Relaxed structures: Th3N4

One point defect at a time was put into Th3N4: Th vacancy (6-fold site); Th vacancy (4-fold site); N interstitial. The perfect cell has 28 atoms. Its lattice was held, and the atoms relaxed.

Th3N4 (R-3m), relaxed in r2SCAN (our DFT code):
{"group": "R-3m", "cell": {"a": 3.874, "c": 27.466}, "sites": [["N", "6c", 0, 0, 0.1325], ["N", "6c", 0, 0, 0.377], ["Th", "3a", 0, 0, 0], ["Th", "6c", 0, 0, 0.2219]]}

Th3N4 (R-3m), relaxed in SOGGA (VASP):
{"group": "R-3m", "cell": {"a": 3.851, "c": 26.728}, "sites": [["N", "6c", 0, 0, 0.1323], ["N", "6c", 0, 0, 0.3771], ["Th", "3a", 0, 0, 0], ["Th", "6c", 0, 0, 0.2225]]}

A neutral Th vacancy (6-fold site) in Th3N4 (R-3m), 28-atom cell, spin-polarized, relaxed in r2SCAN (our DFT code):
{"group": "R-3m", "cell": {"a": 7.747, "c": 27.466}, "sites": [["N", "6c", 0, 0, 0.1296], ["N", "6c", 0, 0, 0.3826], ["N", "18h", 0.0026, 0.5013, 0.1355], ["N", "18h", 0.0552, 0.5276, 0.3828], ["Th", "6c", 0, 0, 0.2244], ["Th", "9e", 0, 0.5, 0], ["Th", "18h", 0.0004, 0.5002, 0.7766]]}

A neutral Th vacancy (6-fold site) in Th3N4 (R-3m), 28-atom cell, spin-polarized, relaxed in PBEsol (our DFT code):
{"group": "R-3m", "cell": {"a": 7.708, "c": 26.917}, "sites": [["N", "6c", 0, 0, 0.1299], ["N", "6c", 0, 0, 0.383], ["N", "18h", 0.0032, 0.5016, 0.1354], ["N", "18h", 0.0543, 0.5271, 0.3826], ["Th", "6c", 0, 0, 0.2241], ["Th", "9e", 0, 0.5, 0], ["Th", "18h", 0.0001, 0.5001, 0.776]]}

A neutral Th vacancy (6-fold site) in Th3N4 (R-3m), 28-atom cell, spin-polarized, relaxed in SOGGA (VASP):
{"group": "R-3m", "cell": {"a": 7.702, "c": 26.728}, "sites": [["N", "6c", 0, 0, 0.1299], ["N", "6c", 0, 0, 0.383], ["N", "18h", 0.0033, 0.5016, 0.1352], ["N", "18h", 0.053, 0.5265, 0.3825], ["Th", "6c", 0, 0, 0.224], ["Th", "9e", 0, 0.5, 0], ["Th", "18h", 0.0002, 0.5001, 0.7757]]}

A neutral Th vacancy (4-fold site) in Th3N4 (R-3m), 28-atom cell, relaxed in r2SCAN (our DFT code):
{"group": "R3m", "cell": {"a": 7.747, "c": 27.466}, "sites": [["N", "3a", 0, 0, 0.1186], ["N", "3a", 0, 0, 0.3969], ["N", "3a", 0, 0, 0.6338], ["N", "3a", 0, 0, 0.8818], ["N", "9b", 0.0026, 0.5013, 0.3654], ["N", "9b", 0.0138, 0.5069, 0.6333], ["N", "9b", 0.1806, 0.3611, 0.2013], ["N", "9b", 0.1897, 0.3794, 0.4557], ["Th", "3a", 0, 0, 0.4912], ["Th", "3a", 0, 0, 0.728], ["Th", "9b", 0.0063, 0.5031, 0.7204], ["Th", "9b", 0.1669, 0.3338, 0.8367], ["Th", "9b", 0.1674, 0.3348, 0.6111]]}

A neutral Th vacancy (4-fold site) in Th3N4 (R-3m), 28-atom cell, relaxed in PBEsol (our DFT code):
{"group": "R3m", "cell": {"a": 7.708, "c": 26.917}, "sites": [["N", "3a", 0, 0, 0.1182], ["N", "3a", 0, 0, 0.3659], ["N", "3a", 0, 0, 0.6027], ["N", "3a", 0, 0, 0.8815], ["N", "9b", 0.0277, 0.5139, 0.1315], ["N", "9b", 0.0446, 0.5223, 0.8775], ["N", "9b", 0.1677, 0.3354, 0.9681], ["N", "9b", 0.1731, 0.3462, 0.7009], ["Th", "3a", 0, 0, 0.2721], ["Th", "3a", 0, 0, 0.5089], ["Th", "9b", 0.0008, 0.5004, 0.4962], ["Th", "9b", 0.0009, 0.5004, 0.7229], ["Th", "9b", 0.1701, 0.3401, 0.6124]]}

A neutral Th vacancy (4-fold site) in Th3N4 (R-3m), 28-atom cell, relaxed in SOGGA (VASP):
{"group": "R3m", "cell": {"a": 7.702, "c": 26.728}, "sites": [["N", "3a", 0, 0, 0.1182], ["N", "3a", 0, 0, 0.3658], ["N", "3a", 0, 0, 0.6029], ["N", "3a", 0, 0, 0.8813], ["N", "9b", 0.028, 0.514, 0.1311], ["N", "9b", 0.0435, 0.5218, 0.8775], ["N", "9b", 0.1676, 0.3351, 0.9681], ["N", "9b", 0.1724, 0.3449, 0.7015], ["Th", "3a", 0, 0, 0.2721], ["Th", "3a", 0, 0, 0.5089], ["Th", "9b", 0.0005, 0.5002, 0.7232], ["Th", "9b", 0.0011, 0.5005, 0.4959], ["Th", "9b", 0.1701, 0.3401, 0.6122]]}

A neutral N interstitial in Th3N4 (R-3m), 28-atom cell, spin-polarized, relaxed in r2SCAN (our DFT code):
{"group": "R3m", "cell": {"a": 7.747, "c": 27.466}, "sites": [["N", "3a", 0, 0, 0.1302], ["N", "3a", 0, 0, 0.3794], ["N", "3a", 0, 0, 0.6124], ["N", "3a", 0, 0, 0.8633], ["N", "3a", 0, 0, 0.9127], ["N", "9b", 0.167, 0.334, 0.1978], ["N", "9b", 0.168, 0.3361, 0.4638], ["N", "9b", 0.1687, 0.3374, 0.7078], ["N", "9b", 0.1867, 0.3733, 0.9565], ["Th", "3a", 0, 0, 0.2233], ["Th", "3a", 0, 0, 0.7755], ["Th", "3a", 0, 0, 0.997], ["Th", "9b", 0.0014, 0.5007, 0.7769], ["Th", "9b", 0.0091, 0.5045, 0.0002], ["Th", "9b", 0.0156, 0.5078, 0.2215]]}

A neutral N interstitial in Th3N4 (R-3m), 28-atom cell, spin-polarized, relaxed in PBEsol (our DFT code):
{"group": "R3m", "cell": {"a": 7.708, "c": 26.917}, "sites": [["N", "3a", 0, 0, 0.0865], ["N", "3a", 0, 0, 0.1371], ["N", "3a", 0, 0, 0.3873], ["N", "3a", 0, 0, 0.6202], ["N", "3a", 0, 0, 0.8704], ["N", "9b", 0.0005, 0.5003, 0.1357], ["N", "9b", 0.0018, 0.5009, 0.8697], ["N", "9b", 0.0024, 0.5012, 0.6254], ["N", "9b", 0.0398, 0.5199, 0.3771], ["Th", "3a", 0, 0, 0.0025], ["Th", "3a", 0, 0, 0.2246], ["Th", "3a", 0, 0, 0.7765], ["Th", "9b", 0.1669, 0.3339, 0.5569], ["Th", "9b", 0.1707, 0.3414, 0.3331], ["Th", "9b", 0.1738, 0.3477, 0.1113]]}

A neutral N interstitial in Th3N4 (R-3m), 28-atom cell, spin-polarized, relaxed in SOGGA (VASP):
{"group": "R3m", "cell": {"a": 7.702, "c": 26.728}, "sites": [["N", "3a", 0, 0, 0.0864], ["N", "3a", 0, 0, 0.1374], ["N", "3a", 0, 0, 0.3868], ["N", "3a", 0, 0, 0.6201], ["N", "3a", 0, 0, 0.8706], ["N", "9b", 0.0006, 0.5003, 0.1356], ["N", "9b", 0.0015, 0.5008, 0.6252], ["N", "9b", 0.0016, 0.5008, 0.8698], ["N", "9b", 0.0384, 0.5192, 0.3772], ["Th", "3a", 0, 0, 0.0022], ["Th", "3a", 0, 0, 0.225], ["Th", "3a", 0, 0, 0.7766], ["Th", "9b", 0.1668, 0.3335, 0.5572], ["Th", "9b", 0.1705, 0.341, 0.3331], ["Th", "9b", 0.1736, 0.3472, 0.1111]]}
